Relaxed structures: Cs2TeCl6

Films of Cs2TeCl6 with (111) faces were cut to different thicknesses. Each has the bulk's composition, and bare surfaces. The in-plane lattice was held at the bulk's, and all atoms relaxed.

Cs2TeCl6 (Fm-3m), relaxed in LDA (Quantum ESPRESSO):
{"group": "Fm-3m", "cell": {"a": 10.082}, "sites": [["Cl", "24e", 0, 0, 0.252], ["Cs", "8c", 0.25, 0.25, 0.25], ["Te", "4a", 0, 0, 0]]}

The (111) surface of Cs2TeCl6 (Fm-3m), 5.8 Å film, relaxed in LDA (Quantum ESPRESSO):
9
Lattice="7.1281 0 0 -3.5641 6.1731 0 0 0 15.9139" pbc="T T F"
Cl 3.564 0.034 6.513
Cl 1.811 3.07 6.513
Cl 5.317 3.07 6.513
Cs 0 0 6.616
Te 0 4.115 7.957
Cs 3.564 2.058 9.298
Cl 0 2.024 9.401
Cl -1.811 5.161 9.401
Cl 1.811 5.161 9.401

The (111) surface of Cs2TeCl6 (Fm-3m), 11.6 Å film, relaxed in LDA (Quantum ESPRESSO) (doubtful):
18
Lattice="7.1281 0 0 -3.5641 6.1731 0 0 0 21.7231" pbc="T T F"
Cl 3.564 0.048 6.502
Cl 1.824 3.063 6.502
Cl 5.305 3.063 6.502
Cs 0 0 6.644
Te 0 4.115 7.907
Cl 0 2.054 9.411
Cs 3.564 2.058 9.431
Cl -1.785 5.146 9.411
Cl 1.785 5.146 9.411
Cl 1.779 1.027 12.312
Cl 5.349 1.027 12.312
Cs 0 4.115 12.292
Cl 3.564 4.119 12.312
Te 3.564 2.058 13.816
Cs 0 0 15.079
Cl -1.741 3.111 15.221
Cl 1.741 3.111 15.221
Cl 0 6.125 15.221

The (111) surface of Cs2TeCl6 (Fm-3m), 17.4 Å film, relaxed in LDA (Quantum ESPRESSO):
27
Lattice="7.1281 0 0 -3.5641 6.1731 0 0 0 27.5324" pbc="T T F"
Cl 3.564 0.048 6.496
Cl 1.824 3.062 6.496
Cl 5.304 3.062 6.496
Cs 0 0 6.638
Te 0 4.115 7.901
Cl 0 2.056 9.405
Cs 3.564 2.058 9.414
Cl -1.784 5.145 9.405
Cl 1.784 5.145 9.405
Cl 1.767 1.02 12.301
Cl 5.361 1.02 12.301
Cs 0 4.115 12.301
Cl 3.564 4.133 12.301
Te 3.564 2.058 13.766
Cs 0 0 15.232
Cl -1.767 3.095 15.232
Cl 1.767 3.095 15.232
Cl 0 6.156 15.232
Cl 0 2.059 18.127
Cs 3.564 2.058 18.118
Cl -1.78 5.143 18.127
Cl 1.78 5.143 18.127
Te 0 0 19.631
Cs 0 4.115 20.895
Cl 1.824 1.053 21.037
Cl 5.304 1.053 21.037
Cl 3.564 4.067 21.037
